Relaxed structures: ZrTiO4

The outermost plane of O on both faces of a (110) film of ZrTiO4 was replaced by S or Se. The film has 18 atoms in its cell. They relaxed, at the in-plane lattice that an earlier step gave it.

A (110) film of ZrTiO4, about 7 Å thick ({100} on the underlying tetragonal axes), relaxed in PBEsol:
18
Lattice="5.6463 0.0001 0 -2.2566 5.1758 0 0 0 19.5797" pbc="T T F"
O 2.286 0.212 6.472
O 3.984 3.081 6.498
Zr 3.63 1.327 7.44
Ti -0.412 3.932 7.483
O -0.138 2.052 8.165
O 1.473 4.573 8.369
O 2.575 2.111 8.921
O -1.454 4.584 8.901
Zr 0.85 1.298 9.79
Ti 2.541 3.88 9.79
O 4.783 0.499 10.679
O 0.906 3.204 10.659
O 3.603 3.178 11.211
O 1.936 0.693 11.415
Ti 3.769 1.194 12.097
Zr -0.234 3.858 12.14
O -0.719 2.18 13.107
O 1.232 4.883 13.082

A (110) film of ZrTiO4, about 7 Å thick ({100} on the underlying tetragonal axes), relaxed in r2SCAN:
18
Lattice="5.6463 0.0001 0 -2.2566 5.1758 0 0 0 19.5797" pbc="T T F"
O 2.273 0.216 6.461
O 3.978 3.087 6.485
Zr 3.631 1.325 7.421
Ti -0.413 3.931 7.471
O -0.135 2.049 8.152
O 1.476 4.567 8.356
O 2.585 2.108 8.921
O -1.448 4.581 8.903
Zr 0.854 1.304 9.79
Ti 2.542 3.882 9.79
O 4.778 0.504 10.677
O 0.899 3.212 10.658
O 3.597 3.178 11.224
O 1.932 0.695 11.428
Ti 3.769 1.193 12.108
Zr -0.237 3.858 12.159
O -0.711 2.169 13.119
O 1.24 4.88 13.095

A (110) film of ZrTiO4, about 7 Å thick ({100} on the underlying tetragonal axes), with S for the outermost O, relaxed in PBEsol:
18
Lattice="5.6463 0.0001 0 -2.2566 5.1758 0 0 0 19.6328" pbc="T T F"
S 2.434 0.18 5.817
S 3.546 3.3 6.178
Zr 3.746 1.243 7.545
Ti -0.381 3.908 7.52
O -0.114 2.091 8.119
O 1.353 4.562 8.456
O -1.463 4.621 8.936
O 2.577 2.098 8.959
Zr 0.874 1.334 9.816
Ti 2.544 3.885 9.816
O 4.821 0.506 10.696
O 0.893 3.201 10.674
O 3.641 3.063 11.177
O 1.963 0.731 11.514
Ti 3.735 1.213 12.113
Zr -0.357 3.931 12.088
S 1.608 4.57 13.455
S -0.808 2.303 13.816

A (110) film of ZrTiO4, about 7 Å thick ({100} on the underlying tetragonal axes), with S for the outermost O, relaxed in r2SCAN:
18
Lattice="5.6463 0.0001 0 -2.2566 5.1758 0 0 0 19.6328" pbc="T T F"
S 2.477 0.14 5.773
S 3.532 3.311 6.156
Zr 3.744 1.241 7.513
Ti -0.388 3.907 7.495
O -0.117 2.092 8.104
O 1.348 4.576 8.464
O 2.578 2.099 8.95
O -1.466 4.628 8.922
Zr 0.876 1.338 9.816
Ti 2.544 3.885 9.816
O 4.828 0.506 10.711
O 0.894 3.202 10.683
O 3.655 3.064 11.169
O 1.964 0.729 11.529
Ti 3.736 1.206 12.138
Zr -0.359 3.928 12.119
S 1.623 4.561 13.477
S -0.862 2.327 13.859

A (110) film of ZrTiO4, about 7 Å thick ({100} on the underlying tetragonal axes), with Se for the outermost O, relaxed in PBEsol:
18
Lattice="5.6463 0.0001 0 -2.2566 5.1758 0 0 0 19.6328" pbc="T T F"
Se 1.992 0.555 5.804
Se 3.698 3.252 5.833
Zr 3.736 1.219 7.546
Ti -0.376 3.92 7.578
O -0.18 2.116 8.216
O 1.357 4.5 8.339
O 2.605 2.085 8.947
O -1.478 4.594 8.925
Zr 0.871 1.33 9.816
Ti 2.536 3.872 9.816
O 4.802 0.481 10.708
O 0.87 3.221 10.686
O 3.583 3.043 11.293
O 2.011 0.681 11.417
Ti 3.744 1.223 12.054
Zr -0.376 3.912 12.086
Se -0.287 2.048 13.829
Se 1.503 4.689 13.8

A (110) film of ZrTiO4, about 7 Å thick ({100} on the underlying tetragonal axes), with Se for the outermost O, relaxed in r2SCAN:
18
Lattice="5.6463 0.0001 0 -2.2566 5.1758 0 0 0 19.6328" pbc="T T F"
Se 2.102 0.535 5.729
Se 3.655 3.328 5.86
Zr 3.729 1.195 7.517
Ti -0.409 3.9 7.546
O -0.173 2.102 8.19
O 1.345 4.511 8.377
O 2.591 2.086 8.943
O -1.495 4.599 8.923
Zr 0.87 1.329 9.816
Ti 2.53 3.863 9.816
O 4.813 0.467 10.71
O 0.876 3.208 10.69
O 3.598 3.036 11.255
O 1.996 0.681 11.442
Ti 3.739 1.184 12.087
Zr -0.395 3.895 12.115
Se 1.589 4.68 13.773
Se -0.349 2.141 13.904
